Relaxed structures: Ti6Ir5

One point defect at a time was put into Ti6Ir5: Ir vacancy (site 1 of 3); Ir interstitial. The perfect cell has 33 atoms. Its lattice was held, and the atoms relaxed.

A neutral Ir vacancy (site 1 of 3) in Ti6Ir5 (Cmmm), 33-atom cell, relaxed in r2SCAN:
{"group": "C2/m", "cell": {"a": 12.794, "b": 12.771, "c": 7.646, "beta": 123.9}, "sites": [["Ir", "4g", 0, 0.1675, 0], ["Ir", "4h", 0, 0.3339, 0.5], ["Ir", "4i", 0.1654, 0, 0.0006], ["Ir", "8j", 0.1665, 0.3297, 0.9996], ["Ir", "8j", 0.1669, 0.1673, 0.5004], ["Ti", "4i", 0.0735, 0.5, 0.7411], ["Ti", "4i", 0.0904, 0, 0.2731], ["Ti", "4i", 0.2441, 0.5, 0.252], ["Ti", "8j", 0.0811, 0.16, 0.7416], ["Ti", "8j", 0.0819, 0.3458, 0.2452], ["Ti", "8j", 0.2454, 0.3412, 0.738]]}

A neutral Ir vacancy (site 1 of 3) in Ti6Ir5 (Cmmm), 33-atom cell, relaxed in PBEsol:
{"group": "C2/m", "cell": {"a": 12.708, "b": 12.679, "c": 7.605, "beta": 123.85}, "sites": [["Ir", "4g", 0, 0.1673, 0], ["Ir", "4h", 0, 0.3338, 0.5], ["Ir", "4i", 0.1653, 0, 0.0005], ["Ir", "8j", 0.1669, 0.329, 0.9998], ["Ir", "8j", 0.1673, 0.1679, 0.5008], ["Ti", "4i", 0.0733, 0.5, 0.7414], ["Ti", "4i", 0.0909, 0, 0.2747], ["Ti", "4i", 0.244, 0.5, 0.2515], ["Ti", "8j", 0.0809, 0.1596, 0.7409], ["Ti", "8j", 0.0816, 0.3455, 0.2444], ["Ti", "8j", 0.245, 0.3419, 0.7371]]}

A neutral Ir interstitial in Ti6Ir5 (Cmmm), 33-atom cell, relaxed in r2SCAN:
{"group": "P-1", "cell": {"a": 7.646, "b": 9.039, "c": 9.039, "alpha": 89.9, "beta": 66.75, "gamma": 66.75}, "sites": [["Ir", "1b", 0, 0, 0.5], ["Ir", "1e", 0.5, 0.5, 0], ["Ir", "2i", 0.0004, 0.9985, 0.8335], ["Ir", "2i", 0.0101, 0.6622, 0.1683], ["Ir", "2i", 0.0337, 0.6529, 0.8162], ["Ir", "2i", 0.0384, 0.6495, 0.4891], ["Ir", "2i", 0.4684, 0.8493, 0.6795], ["Ir", "2i", 0.4713, 0.8458, 0.0092], ["Ir", "2i", 0.4966, 0.4995, 0.6687], ["Ti", "2i", 0.2439, 0.7505, 0.9204], ["Ti", "2i", 0.2506, 0.1005, 0.9175], ["Ti", "2i", 0.2528, 0.0913, 0.2548], ["Ti", "2i", 0.2536, 0.3966, 0.249], ["Ti", "2i", 0.2588, 0.401, 0.917], ["Ti", "2i", 0.2602, 0.7549, 0.2534], ["Ti", "2i", 0.2618, 0.755, 0.5722], ["Ti", "2i", 0.2629, 0.0858, 0.5691], ["Ti", "2i", 0.2638, 0.3942, 0.575]]}

A neutral Ir interstitial in Ti6Ir5 (Cmmm), 33-atom cell, relaxed in PBEsol:
{"group": "P-1", "cell": {"a": 7.605, "b": 8.976, "c": 8.976, "alpha": 89.87, "beta": 66.78, "gamma": 66.78}, "sites": [["Ir", "1b", 0, 0, 0.5], ["Ir", "1e", 0.5, 0.5, 0], ["Ir", "2i", 0.0003, 0.0011, 0.1665], ["Ir", "2i", 0.0128, 0.6614, 0.1678], ["Ir", "2i", 0.0316, 0.6544, 0.8165], ["Ir", "2i", 0.0366, 0.6507, 0.4894], ["Ir", "2i", 0.4696, 0.8485, 0.6793], ["Ir", "2i", 0.4748, 0.8449, 0.0074], ["Ir", "2i", 0.4963, 0.5005, 0.6685], ["Ti", "2i", 0.2441, 0.7506, 0.9203], ["Ti", "2i", 0.2503, 0.1006, 0.9164], ["Ti", "2i", 0.2531, 0.0901, 0.2555], ["Ti", "2i", 0.2541, 0.3969, 0.2494], ["Ti", "2i", 0.2586, 0.401, 0.9161], ["Ti", "2i", 0.2617, 0.755, 0.2532], ["Ti", "2i", 0.2625, 0.7554, 0.5715], ["Ti", "2i", 0.2637, 0.0857, 0.5692], ["Ti", "2i", 0.2642, 0.3937, 0.5761]]}
